Relaxed structures: Si3Ge6C

A uniaxial stress strained Si3Ge6C along [0001]. Positive strain is tensile. Indices refer to the conventional cell of the ordered crystal (R3m). The atoms and the rest of the lattice relaxed, so that the only stress is the imposed one.

Si3Ge6C (R3m), relaxed in r2SCAN (VASP):
{"group": "R3m", "cell": {"a": 3.825, "c": 46.877}, "sites": [["C", "3a", 0, 0, 0.0028], ["Ge", "3a", 0, 0, 0.2025], ["Ge", "3a", 0, 0, 0.445], ["Ge", "3a", 0, 0, 0.6045], ["Ge", "3a", 0, 0, 0.6569], ["Ge", "3a", 0, 0, 0.7978], ["Ge", "3a", 0, 0, 0.8498], ["Si", "3a", 0, 0, 0.0433], ["Si", "3a", 0, 0, 0.2535], ["Si", "3a", 0, 0, 0.394]]}

Si3Ge6C (R3m), -2% uniaxial strain along [0001], relaxed in r2SCAN (VASP):
{"group": "R3m", "cell": {"a": 3.839, "c": 45.937}, "sites": [["C", "3a", 0, 0, 0.9975], ["Ge", "3a", 0, 0, 0.15], ["Ge", "3a", 0, 0, 0.2023], ["Ge", "3a", 0, 0, 0.3431], ["Ge", "3a", 0, 0, 0.3958], ["Ge", "3a", 0, 0, 0.5547], ["Ge", "3a", 0, 0, 0.7977], ["Si", "3a", 0, 0, 0.6061], ["Si", "3a", 0, 0, 0.7463], ["Si", "3a", 0, 0, 0.9565]]}

Si3Ge6C (R3m), -2% uniaxial strain along [0001], relaxed in PBEsol (VASP):
{"group": "R3m", "cell": {"a": 3.831, "c": 45.957}, "sites": [["C", "3a", 0, 0, 0.0022], ["Ge", "3a", 0, 0, 0.2025], ["Ge", "3a", 0, 0, 0.4451], ["Ge", "3a", 0, 0, 0.6045], ["Ge", "3a", 0, 0, 0.6572], ["Ge", "3a", 0, 0, 0.7977], ["Ge", "3a", 0, 0, 0.85], ["Si", "3a", 0, 0, 0.0432], ["Si", "3a", 0, 0, 0.2539], ["Si", "3a", 0, 0, 0.3937]]}

Si3Ge6C (R3m), -1% uniaxial strain along [0001], relaxed in r2SCAN (VASP):
{"group": "R3m", "cell": {"a": 3.832, "c": 46.406}, "sites": [["C", "3a", 0, 0, 0.0027], ["Ge", "3a", 0, 0, 0.2024], ["Ge", "3a", 0, 0, 0.4451], ["Ge", "3a", 0, 0, 0.6044], ["Ge", "3a", 0, 0, 0.6569], ["Ge", "3a", 0, 0, 0.7978], ["Ge", "3a", 0, 0, 0.8499], ["Si", "3a", 0, 0, 0.0434], ["Si", "3a", 0, 0, 0.2536], ["Si", "3a", 0, 0, 0.394]]}

Si3Ge6C (R3m), -1% uniaxial strain along [0001], relaxed in PBEsol (VASP):
{"group": "R3m", "cell": {"a": 3.823, "c": 46.426}, "sites": [["C", "3a", 0, 0, 0.9976], ["Ge", "3a", 0, 0, 0.1502], ["Ge", "3a", 0, 0, 0.2022], ["Ge", "3a", 0, 0, 0.3428], ["Ge", "3a", 0, 0, 0.3953], ["Ge", "3a", 0, 0, 0.5551], ["Ge", "3a", 0, 0, 0.7974], ["Si", "3a", 0, 0, 0.6062], ["Si", "3a", 0, 0, 0.7463], ["Si", "3a", 0, 0, 0.9569]]}

Si3Ge6C (R3m), +1% uniaxial strain along [0001], relaxed in r2SCAN (VASP):
{"group": "R3m", "cell": {"a": 3.819, "c": 47.343}, "sites": [["C", "3a", 0, 0, 0.003], ["Ge", "3a", 0, 0, 0.2026], ["Ge", "3a", 0, 0, 0.4448], ["Ge", "3a", 0, 0, 0.6046], ["Ge", "3a", 0, 0, 0.6569], ["Ge", "3a", 0, 0, 0.7979], ["Ge", "3a", 0, 0, 0.8496], ["Si", "3a", 0, 0, 0.0432], ["Si", "3a", 0, 0, 0.2534], ["Si", "3a", 0, 0, 0.394]]}

Si3Ge6C (R3m), +1% uniaxial strain along [0001], relaxed in PBEsol (VASP):
{"group": "R3m", "cell": {"a": 3.809, "c": 47.364}, "sites": [["C", "3a", 0, 0, 0.9973], ["Ge", "3a", 0, 0, 0.1504], ["Ge", "3a", 0, 0, 0.2021], ["Ge", "3a", 0, 0, 0.3427], ["Ge", "3a", 0, 0, 0.395], ["Ge", "3a", 0, 0, 0.5554], ["Ge", "3a", 0, 0, 0.7972], ["Si", "3a", 0, 0, 0.6061], ["Si", "3a", 0, 0, 0.7464], ["Si", "3a", 0, 0, 0.9571]]}

Si3Ge6C (R3m), +2% uniaxial strain along [0001], relaxed in r2SCAN (VASP):
{"group": "R3m", "cell": {"a": 3.813, "c": 47.812}, "sites": [["C", "3a", 0, 0, 0.9969], ["Ge", "3a", 0, 0, 0.1505], ["Ge", "3a", 0, 0, 0.2021], ["Ge", "3a", 0, 0, 0.343], ["Ge", "3a", 0, 0, 0.3953], ["Ge", "3a", 0, 0, 0.5553], ["Ge", "3a", 0, 0, 0.7974], ["Si", "3a", 0, 0, 0.6059], ["Si", "3a", 0, 0, 0.7467], ["Si", "3a", 0, 0, 0.9569]]}

Si3Ge6C (R3m), +2% uniaxial strain along [0001], relaxed in PBEsol (VASP):
{"group": "R3m", "cell": {"a": 3.802, "c": 47.832}, "sites": [["C", "3a", 0, 0, 0.9972], ["Ge", "3a", 0, 0, 0.1506], ["Ge", "3a", 0, 0, 0.202], ["Ge", "3a", 0, 0, 0.3427], ["Ge", "3a", 0, 0, 0.3949], ["Ge", "3a", 0, 0, 0.5556], ["Ge", "3a", 0, 0, 0.7971], ["Si", "3a", 0, 0, 0.6061], ["Si", "3a", 0, 0, 0.7465], ["Si", "3a", 0, 0, 0.9572]]}

Si3Ge6C (R3m), +2% uniaxial strain along [0001], other dimensions held, relaxed in r2SCAN (VASP):
{"group": "R3m", "cell": {"a": 3.825, "c": 47.812}, "sites": [["C", "3a", 0, 0, 0.9969], ["Ge", "3a", 0, 0, 0.1505], ["Ge", "3a", 0, 0, 0.2021], ["Ge", "3a", 0, 0, 0.343], ["Ge", "3a", 0, 0, 0.3953], ["Ge", "3a", 0, 0, 0.5553], ["Ge", "3a", 0, 0, 0.7974], ["Si", "3a", 0, 0, 0.606], ["Si", "3a", 0, 0, 0.7466], ["Si", "3a", 0, 0, 0.9569]]}

Si3Ge6C (R3m), +2% uniaxial strain along [0001], other dimensions held, relaxed in PBEsol (VASP):
{"group": "R3m", "cell": {"a": 3.816, "c": 47.832}, "sites": [["C", "3a", 0, 0, 0.0029], ["Ge", "3a", 0, 0, 0.2028], ["Ge", "3a", 0, 0, 0.4445], ["Ge", "3a", 0, 0, 0.605], ["Ge", "3a", 0, 0, 0.6573], ["Ge", "3a", 0, 0, 0.7979], ["Ge", "3a", 0, 0, 0.8495], ["Si", "3a", 0, 0, 0.0428], ["Si", "3a", 0, 0, 0.2535], ["Si", "3a", 0, 0, 0.3939]]}
